Relaxed structures: InGaTe2

Biaxial strain was applied to InGaTe2 in the (001) plane. Positive strain is tensile. Indices refer to the conventional cell of the ordered crystal (I222). On the tetragonal axes of the simpler crystal in which Ga and In aren't told apart, (001) is of the type {100}. The atoms and the rest of the lattice relaxed, so that the only stress is the imposed one.

InGaTe2 (I222), -0.8% biaxial strain in the (001) plane, relaxed in PBE (Quantum ESPRESSO):
{"group": "I222", "cell": {"a": 6.953, "b": 8.329, "c": 8.555}, "sites": [["Ga", "2a", 0, 0, 0], ["Ga", "2d", 0, 0.5, 0], ["In", "2b", 0, 0.5, 0.5], ["In", "2c", 0, 0, 0.5], ["Te", "8k", 0.232, 0.3169, 0.8224]]}

InGaTe2 (I222), +0.8% biaxial strain in the (001) plane, relaxed in PBE (Quantum ESPRESSO):
{"group": "I222", "cell": {"a": 7.066, "b": 8.434, "c": 8.463}, "sites": [["Ga", "2a", 0, 0, 0], ["Ga", "2c", 0, 0, 0.5], ["In", "2b", 0, 0.5, 0.5], ["In", "2d", 0, 0.5, 0], ["Te", "8k", 0.2323, 0.1777, 0.3197]]}

InGaTe2 (I222), +1.6% biaxial strain in the (001) plane, relaxed in PBE (Quantum ESPRESSO):
{"group": "I222", "cell": {"a": 7.122, "b": 8.377, "c": 8.53}, "sites": [["Ga", "2a", 0, 0, 0], ["Ga", "2c", 0, 0, 0.5], ["In", "2b", 0, 0.5, 0.5], ["In", "2d", 0, 0.5, 0], ["Te", "8k", 0.2324, 0.1778, 0.3212]]}

InGaTe2 (I222), +1.6% biaxial strain in the (001) plane, other dimensions held, relaxed in PBE (Quantum ESPRESSO):
{"group": "I222", "cell": {"a": 7.122, "b": 8.492, "c": 8.53}, "sites": [["Ga", "2a", 0, 0, 0], ["Ga", "2c", 0, 0, 0.5], ["In", "2b", 0, 0.5, 0.5], ["In", "2d", 0, 0.5, 0], ["Te", "8k", 0.2323, 0.176, 0.3216]]}
